Relaxed structures: TiTaW2

Films of TiTaW2 with (010) faces were cut to different thicknesses. Each has the bulk's composition, and bare surfaces. Indices refer to the conventional cell of the ordered crystal (Cmm2). The in-plane lattice was held at the bulk's, and all atoms relaxed.

The (010) surface of TiTaW2 (Cmm2), 4.6 Å film, relaxed in PBE (Quantum ESPRESSO):
8
Lattice="3.2069 0 0 0 9.1079 0 0 0 15.2919" pbc="T T F"
Ti 1.603 4.526 6.533
Ta 0 6.862 6.495
W 1.603 9.082 6.643
W 0 2.299 6.666
W 1.603 2.299 8.626
W 0 9.082 8.649
Ti 0 4.526 8.759
Ta 1.603 6.862 8.797

The (010) surface of TiTaW2 (Cmm2), 6.9 Å film, relaxed in PBE (Quantum ESPRESSO):
12
Lattice="3.2069 0 0 0 9.1079 0 0 0 17.5839" pbc="T T F"
Ti 1.603 4.43 6.51
Ta 0 6.965 6.459
W 1.603 0.047 6.583
W 0 2.238 6.62
W 0 0.018 8.792
W 1.603 2.261 8.792
Ti 0 4.493 8.792
Ta 1.603 6.855 8.792
W 1.603 0.047 11.001
W 0 2.238 10.964
Ti 1.603 4.43 11.073
Ta 0 6.965 11.125

The (010) surface of TiTaW2 (Cmm2), 9.2 Å film, relaxed in PBE (Quantum ESPRESSO):
16
Lattice="3.2069 0 0 0 9.1079 0 0 0 19.8758" pbc="T T F"
Ti 1.603 4.419 6.508
Ta 0 6.991 6.473
W 1.603 0.07 6.599
W 0 2.241 6.639
W 0 0.027 8.794
W 1.603 2.25 8.814
Ti 0 4.475 8.762
Ta 1.603 6.849 8.758
W 1.603 0.027 11.082
W 0 2.25 11.062
Ti 1.603 4.475 11.114
Ta 0 6.849 11.118
W 1.603 2.241 13.237
W 0 0.07 13.277
Ti 0 4.419 13.368
Ta 1.603 6.991 13.403
